Relaxed structures: Mg4PdAu2

In Mg4PdAu2, every Au atom was replaced by Cu, Zn or Ag. Each began in the structure of Mg4PdAu2, and the atoms and the lattice relaxed within its symmetry.

Mg4PdAu2 (R-3m), relaxed in PBEsol (our DFT code):
{"group": "R-3m", "cell": {"a": 4.515, "c": 21.889}, "sites": [["Au", "6c", 0, 0, 0.2526], ["Mg", "6c", 0, 0, 0.1271], ["Mg", "6c", 0, 0, 0.3779], ["Pd", "3a", 0, 0, 0]]}

Mg4PdAu2 (R-3m), relaxed in BEEF-vdW (VASP):
{"group": "R-3m", "cell": {"a": 4.603, "c": 22.441}, "sites": [["Au", "6c", 0, 0, 0.2501], ["Mg", "6c", 0, 0, 0.1264], ["Mg", "6c", 0, 0, 0.3762], ["Pd", "3a", 0, 0, 0]]}

Mg4PdAu2 (R-3m), relaxed in HSE06 (our DFT code):
{"group": "R-3m", "cell": {"a": 4.542, "c": 22.119}, "sites": [["Au", "6c", 0, 0, 0.2521], ["Mg", "6c", 0, 0, 0.1271], ["Mg", "6c", 0, 0, 0.3773], ["Pd", "3a", 0, 0, 0]]}

Mg4PdCu2 (R-3m), relaxed in PBEsol (our DFT code):
{"group": "R-3m", "cell": {"a": 4.41, "c": 21.19}, "sites": [["Cu", "6c", 0, 0, 0.2567], ["Mg", "6c", 0, 0, 0.1286], ["Mg", "6c", 0, 0, 0.3807], ["Pd", "3a", 0, 0, 0]]}

Mg4PdCu2 (R-3m), relaxed in BEEF-vdW (VASP):
{"group": "R-3m", "cell": {"a": 4.496, "c": 21.693}, "sites": [["Cu", "6c", 0, 0, 0.2545], ["Mg", "6c", 0, 0, 0.1283], ["Mg", "6c", 0, 0, 0.3795], ["Pd", "3a", 0, 0, 0]]}

Mg4PdCu2 (R-3m), relaxed in HSE06 (our DFT code):
{"group": "R-3m", "cell": {"a": 4.446, "c": 21.646}, "sites": [["Cu", "6c", 0, 0, 0.2558], ["Mg", "6c", 0, 0, 0.1279], ["Mg", "6c", 0, 0, 0.3788], ["Pd", "3a", 0, 0, 0]]}

Mg4PdZn2 (R-3m), relaxed in PBEsol (our DFT code):
{"group": "R-3m", "cell": {"a": 4.52, "c": 21.628}, "sites": [["Mg", "6c", 0, 0, 0.127], ["Mg", "6c", 0, 0, 0.378], ["Pd", "3a", 0, 0, 0], ["Zn", "6c", 0, 0, 0.2542]]}

Mg4PdZn2 (R-3m), relaxed in BEEF-vdW (VASP):
{"group": "R-3m", "cell": {"a": 4.606, "c": 22.163}, "sites": [["Mg", "6c", 0, 0, 0.1265], ["Mg", "6c", 0, 0, 0.3767], ["Pd", "3a", 0, 0, 0], ["Zn", "6c", 0, 0, 0.2521]]}

Mg4PdZn2 (R-3m), relaxed in HSE06 (our DFT code):
{"group": "R-3m", "cell": {"a": 4.578, "c": 21.782}, "sites": [["Mg", "6c", 0, 0, 0.1267], ["Mg", "6c", 0, 0, 0.3777], ["Pd", "3a", 0, 0, 0], ["Zn", "6c", 0, 0, 0.2537]]}

Mg4PdAg2 (R-3m), relaxed in PBEsol (our DFT code):
{"group": "R-3m", "cell": {"a": 4.547, "c": 22.062}, "sites": [["Ag", "6c", 0, 0, 0.2541], ["Mg", "6c", 0, 0, 0.1269], ["Mg", "6c", 0, 0, 0.3775], ["Pd", "3a", 0, 0, 0]]}

Mg4PdAg2 (R-3m), relaxed in BEEF-vdW (VASP):
{"group": "R-3m", "cell": {"a": 4.643, "c": 22.643}, "sites": [["Ag", "6c", 0, 0, 0.2518], ["Mg", "6c", 0, 0, 0.1263], ["Mg", "6c", 0, 0, 0.3759], ["Pd", "3a", 0, 0, 0]]}

Mg4PdAg2 (R-3m), relaxed in HSE06 (our DFT code):
{"group": "R-3m", "cell": {"a": 4.58, "c": 22.484}, "sites": [["Ag", "6c", 0, 0, 0.2534], ["Mg", "6c", 0, 0, 0.1266], ["Mg", "6c", 0, 0, 0.3761], ["Pd", "3a", 0, 0, 0]]}

Mg4PdZn2 (R-3m), held on the lattice of Mg4PdAu2, relaxed in r2SCAN (our DFT code):
{"group": "R-3m", "cell": {"a": 4.526, "c": 22.002}, "sites": [["Mg", "6c", 0, 0, 0.1264], ["Mg", "6c", 0, 0, 0.3761], ["Pd", "3a", 0, 0, 0], ["Zn", "6c", 0, 0, 0.2531]]}

Mg4PdZn2 (R-3m), held on the lattice of Mg4PdAu2, relaxed in PBEsol (our DFT code):
{"group": "R-3m", "cell": {"a": 4.515, "c": 21.889}, "sites": [["Mg", "6c", 0, 0, 0.1268], ["Mg", "6c", 0, 0, 0.377], ["Pd", "3a", 0, 0, 0], ["Zn", "6c", 0, 0, 0.2539]]}

Mg4PdZn2 (R-3m), held on the lattice of Mg4PdAu2, relaxed in BEEF-vdW (VASP):
{"group": "R-3m", "cell": {"a": 4.603, "c": 22.442}, "sites": [["Mg", "6c", 0, 0, 0.1264], ["Mg", "6c", 0, 0, 0.3758], ["Pd", "3a", 0, 0, 0], ["Zn", "6c", 0, 0, 0.2518]]}

Mg4PdZn2 (R-3m), held on the lattice of Mg4PdAu2, relaxed in HSE06 (our DFT code):
{"group": "R-3m", "cell": {"a": 4.543, "c": 22.119}, "sites": [["Mg", "6c", 0, 0, 0.1267], ["Mg", "6c", 0, 0, 0.3764], ["Pd", "3a", 0, 0, 0], ["Zn", "6c", 0, 0, 0.2533]]}
